Monoclinic SrTaP2O8 from first principles

SrTaP2O8 was derived from SrVP2O8 (C2/m) by replacing V by Ta.

Method
Structure relaxed by r2SCAN in our DFT code. Relaxed separately: the hybrid HSE06 (our DFT code) and PBEsol (our DFT code).

Computing times, on virtual CPUs of a shared AMD EPYC server
Method | k-points | One run
r2SCAN (our DFT code) | 8×8×5 | 1.7 min on 1 CPU
PBEsol (our DFT code) | 8×8×5 | 61 s on 1 CPU
r2SCAN+D3(BJ)-ATM (our DFT code) | 8×8×5 | 75 s on 1 CPU
TASK (VASP) | 8×8×5 | not given
HSE06 (our DFT code) | 8×8×5 | 60 s on 8 CPUs
One run is the wall time to compute the 12-atom cell from scratch, at fixed geometry with those k-points, plus any analysis of its bands, orbitals and charges, which differs between methods.

The formation energy's elemental references include orthorhombic P. HSE06 tends to make a metal's bands too wide and its moments too large, so a GGA is often nearer to measurement. The density of states is a broadened average over interpolated bands, and can be 20% or more from the value at the Fermi level itself.

Structure
The crystal is monoclinic (C2/m). Its primitive cell in POSCAR format:
SrTaP2O8
1.0
4.1192 -2.6456 0.0193
4.1192 2.6456 0.0193
-0.5101 0 7.4813
O P Ta Sr
8 2 1 1
Direct
0.2336 0.2336 0.5676
0.7664 0.7664 0.4324
0.2976 0.2976 0.9072
0.7024 0.7024 0.0928
0.7723 0.2904 0.297
0.2277 0.7096 0.703
0.7096 0.2277 0.703
0.2904 0.7723 0.297
0.3643 0.3643 0.7254
0.6357 0.6357 0.2746
0 0 0.5
0 0 0

Stability
At 0 K, r2SCAN finds no imaginary vibration at the zone centre.

Properties
Property | Method and value
Formation energy (eV/atom) | r2SCAN gives −2.758, HSE06 gives −2.644, PBEsol gives −2.610
Volume per atom (Å³) | r2SCAN gives 13.59, HSE06 gives 13.79, PBEsol gives 13.51
Bulk modulus (GPa) | PBEsol gives 69
Density of states within 0.4 eV of E_F (states/eV per atom) | r2SCAN gives 0.32, HSE06 gives 0.17, PBEsol gives 0.42
Shear modulus (GPa) | PBEsol gives 36
Debye temperature from elasticity (K) | PBEsol gives 384

It has no band gap in r2SCAN, and the states at the Fermi level are mainly Ta d. It has none in HSE06 either.